Relaxed structures: Fe2P

One point defect at a time was put into Fe2P: P vacancy (site 1 of 2); P vacancy (site 2 of 2). The perfect cell has 27 atoms. Its lattice was held, and the atoms relaxed.

A neutral P vacancy (site 1 of 2) in Fe2P (P-62m), 27-atom cell, spin-polarized, relaxed in PBEsol (VASP):
{"group": "R3", "cell": {"a": 9.898, "c": 10.213}, "sites": [["Fe", "9b", 0.0573, 0.182, 0.3649], ["Fe", "9b", 0.0793, 0.2455, 0.9935], ["Fe", "9b", 0.0825, 0.5065, 0.3149], ["Fe", "9b", 0.1711, 0.749, 0.1919], ["Fe", "9b", 0.1909, 0.1361, 0.1666], ["Fe", "9b", 0.1957, 0.1289, 0.8116], ["P", "3a", 0, 0, 0.6324], ["P", "3a", 0, 0, 0.9966], ["P", "9b", 0.0176, 0.3413, 0.8284], ["P", "9b", 0.0188, 0.6783, 0.0074]]}

A neutral P vacancy (site 2 of 2) in Fe2P (P-62m), 27-atom cell, spin-polarized, relaxed in PBEsol (VASP):
{"group": "R3m", "cell": {"a": 9.898, "c": 10.213}, "sites": [["Fe", "9b", 0.0806, 0.1613, 0.697], ["Fe", "9b", 0.083, 0.166, 0.9749], ["Fe", "9b", 0.0839, 0.1678, 0.3306], ["Fe", "9b", 0.1922, 0.3845, 0.5094], ["Fe", "9b", 0.2007, 0.4014, 0.1711], ["Fe", "9b", 0.2013, 0.4027, 0.8179], ["P", "3a", 0, 0, 0.1556], ["P", "3a", 0, 0, 0.5066], ["P", "18c", 0.0002, 0.328, 0.3336]]}
